Relaxed structures: MoRu3Si2

In MoRu3Si2, every Si atom was replaced by Al or Ge. Each began in the structure of MoRu3Si2, and the atoms and the lattice relaxed within its symmetry.

MoRu3Si2 (P4/mmm), relaxed in SG4 (VASP):
{"group": "P4/mmm", "cell": {"a": 2.865, "c": 9.464}, "sites": [["Mo", "1a", 0, 0, 0], ["Ru", "1d", 0.5, 0.5, 0.5], ["Ru", "2h", 0.5, 0.5, 0.1945], ["Si", "2g", 0, 0, 0.3419]]}

MoRu3Si2 (P4/mmm), relaxed in rSCAN (VASP):
{"group": "P4/mmm", "cell": {"a": 2.875, "c": 9.51}, "sites": [["Mo", "1a", 0, 0, 0], ["Ru", "1d", 0.5, 0.5, 0.5], ["Ru", "2h", 0.5, 0.5, 0.1955], ["Si", "2g", 0, 0, 0.3419]]}

MoRu3Al2 (P4/mmm), relaxed in SG4 (VASP):
{"group": "P4/mmm", "cell": {"a": 2.988, "c": 9.145}, "sites": [["Al", "2g", 0, 0, 0.3428], ["Mo", "1a", 0, 0, 0], ["Ru", "1d", 0.5, 0.5, 0.5], ["Ru", "2h", 0.5, 0.5, 0.1722]]}

MoRu3Al2 (P4/mmm), relaxed in rSCAN (VASP):
{"group": "P4/mmm", "cell": {"a": 3.002, "c": 9.152}, "sites": [["Al", "2g", 0, 0, 0.344], ["Mo", "1a", 0, 0, 0], ["Ru", "1d", 0.5, 0.5, 0.5], ["Ru", "2h", 0.5, 0.5, 0.1721]]}

MoRu3Ge2 (P4/mmm), relaxed in PBEsol (our DFT code):
{"group": "P4/mmm", "cell": {"a": 2.932, "c": 9.579}, "sites": [["Ge", "2g", 0, 0, 0.3389], ["Mo", "1a", 0, 0, 0], ["Ru", "1d", 0.5, 0.5, 0.5], ["Ru", "2h", 0.5, 0.5, 0.186]]}

MoRu3Ge2 (P4/mmm), relaxed in LDA (VASP):
{"group": "P4/mmm", "cell": {"a": 2.923, "c": 9.532}, "sites": [["Ge", "2g", 0, 0, 0.3387], ["Mo", "1a", 0, 0, 0], ["Ru", "1d", 0.5, 0.5, 0.5], ["Ru", "2h", 0.5, 0.5, 0.1851]]}

MoRu3Ge2 (P4/mmm), relaxed in SG4 (VASP):
{"group": "P4/mmm", "cell": {"a": 2.933, "c": 9.574}, "sites": [["Ge", "2g", 0, 0, 0.339], ["Mo", "1a", 0, 0, 0], ["Ru", "1d", 0.5, 0.5, 0.5], ["Ru", "2h", 0.5, 0.5, 0.1859]]}

MoRu3Ge2 (P4/mmm), relaxed in rSCAN (VASP):
{"group": "P4/mmm", "cell": {"a": 2.942, "c": 9.633}, "sites": [["Ge", "2g", 0, 0, 0.3383], ["Mo", "1a", 0, 0, 0], ["Ru", "1d", 0.5, 0.5, 0.5], ["Ru", "2h", 0.5, 0.5, 0.1873]]}

MoRu3Ge2 (P4/mmm), relaxed in HSE06 (our DFT code):
{"group": "P4/mmm", "cell": {"a": 2.926, "c": 9.563}, "sites": [["Ge", "2g", 0, 0, 0.3385], ["Mo", "1a", 0, 0, 0], ["Ru", "1d", 0.5, 0.5, 0.5], ["Ru", "2h", 0.5, 0.5, 0.1875]]}

MoRu3Ge2 (P4/mmm), relaxed in HSE12s (our DFT code):
{"group": "P4/mmm", "cell": {"a": 2.917, "c": 9.534}, "sites": [["Ge", "2g", 0, 0, 0.3386], ["Mo", "1a", 0, 0, 0], ["Ru", "1d", 0.5, 0.5, 0.5], ["Ru", "2h", 0.5, 0.5, 0.1877]]}

MoRu3Al2 (P4/mmm), held on the lattice of MoRu3Si2, relaxed in r2SCAN (our DFT code):
{"group": "P4/mmm", "cell": {"a": 2.871, "c": 9.499}, "sites": [["Al", "2g", 0, 0, 0.3421], ["Mo", "1a", 0, 0, 0], ["Ru", "1d", 0.5, 0.5, 0.5], ["Ru", "2h", 0.5, 0.5, 0.1773]]}

MoRu3Al2 (P4/mmm), held on the lattice of MoRu3Si2, relaxed in PBEsol (our DFT code):
{"group": "P4/mmm", "cell": {"a": 2.865, "c": 9.467}, "sites": [["Al", "2g", 0, 0, 0.3416], ["Mo", "1a", 0, 0, 0], ["Ru", "1d", 0.5, 0.5, 0.5], ["Ru", "2h", 0.5, 0.5, 0.177]]}

MoRu3Al2 (P4/mmm), held on the lattice of MoRu3Si2, relaxed in SG4 (VASP):
{"group": "P4/mmm", "cell": {"a": 2.865, "c": 9.464}, "sites": [["Al", "2g", 0, 0, 0.3416], ["Mo", "1a", 0, 0, 0], ["Ru", "1d", 0.5, 0.5, 0.5], ["Ru", "2h", 0.5, 0.5, 0.1771]]}

MoRu3Al2 (P4/mmm), held on the lattice of MoRu3Si2, relaxed in rSCAN (VASP):
{"group": "P4/mmm", "cell": {"a": 2.875, "c": 9.509}, "sites": [["Al", "2g", 0, 0, 0.3422], ["Mo", "1a", 0, 0, 0], ["Ru", "1d", 0.5, 0.5, 0.5], ["Ru", "2h", 0.5, 0.5, 0.1777]]}

MoRu3Al2 (P4/mmm), held on the lattice of MoRu3Si2, relaxed in HSE06 (our DFT code):
{"group": "P4/mmm", "cell": {"a": 2.858, "c": 9.438}, "sites": [["Al", "2g", 0, 0, 0.342], ["Mo", "1a", 0, 0, 0], ["Ru", "1d", 0.5, 0.5, 0.5], ["Ru", "2h", 0.5, 0.5, 0.1747]]}

MoRu3Al2 (P4/mmm), held on the lattice of MoRu3Si2, relaxed in HSE12s (our DFT code):
{"group": "P4/mmm", "cell": {"a": 2.848, "c": 9.411}, "sites": [["Al", "2g", 0, 0, 0.3422], ["Mo", "1a", 0, 0, 0], ["Ru", "1d", 0.5, 0.5, 0.5], ["Ru", "2h", 0.5, 0.5, 0.1746]]}
